NbIr2Co (Cmcm)

The starting structure is a calculated one from the Open Quantum Materials Database.

The geometry is from r2SCAN (VASP, 450 eV cutoff) under symmetry constraints. Single-point runs followed with the hybrid HSE06 (VASP) and RPA@r2SCAN (VASP).

Computing times, on virtual CPUs of a shared Intel Xeon server
Method | k-points | One run
r2SCAN (VASP) | 8×8×9 | not given
r2SCAN (GPAW) | 8×8×9 | 5 min on 8 CPUs
rMS-RPBEl (VASP) | 8×8×9 | not given
r2SCAN (VASP, second run) | 8×8×9 | not given
HSEsol (VASP) | 6×6×8 | not given
HSE06 (VASP) | 6×6×8 | not given
RPA@r2SCAN (VASP) | n/a | not given
One run is the wall time to compute the 8-atom cell from scratch, at fixed geometry with those k-points, plus any analysis of its bands, orbitals and charges, which differs between methods. HSEsol (VASP) takes its exact exchange from every second k-point along each axis. HSE06 (VASP) takes its exact exchange from every second k-point along each axis. The RPA's time for a cell covers about twenty starts of its program, on the primitive cell and several k-meshes, which count as one run.

The properties listed below are for a state with no moment on Co. The RPA's numerical error is about 5 meV per atom in a crystal with a clear gap and 15 in one without, or at times three times that, so it doesn't resolve smaller differences. Its formation energies count from magnetic elements whose own energies can be 0.1 to 0.2 eV per atom off. HSE06 tends to make a metal's bands too wide and its moments too large, so a GGA is often nearer to measurement. The density of states is a broadened average over interpolated bands, and can be 20% or more from the value at the Fermi level itself.

Property | Method and value
Formation energy (eV/atom) | r2SCAN gives −0.475, RPA@r2SCAN gives −0.503
Volume per atom (Å³) | r2SCAN gives 13.93
Density of states at E_F (states/eV per atom) | r2SCAN gives 0.52, HSE06 gives 0.30

It has no band gap in r2SCAN, and the states at the Fermi level are mainly Ir d and Co d. It has none in HSEsol or HSE06 either.

At 0 K, the machine-learned potential PET-OMat-S finds no imaginary vibration in a supercell of 64 atoms. In RPA@r2SCAN (VASP), at the r2SCAN geometry, another structure, of space group Ama2, lies 14 meV/atom higher.

The crystal is orthorhombic (Cmcm). Its primitive cell in JSON:
{"lattice_angstrom": [[2.7286, -4.6846, 0.0], [2.7286, 4.6846, 0.0], [0.0, 0.0, 4.3587]], "species": ["Co", "Co", "Nb", "Nb", "Ir", "Ir", "Ir", "Ir"], "fractional": [[0.3385, 0.6615, 0.75], [0.6615, 0.3385, 0.25], [0.8311, 0.1689, 0.75], [0.1689, 0.8311, 0.25], [0.8261, 0.6574, 0.75], [0.1739, 0.3426, 0.25], [0.6574, 0.8261, 0.25], [0.3426, 0.1739, 0.75]]}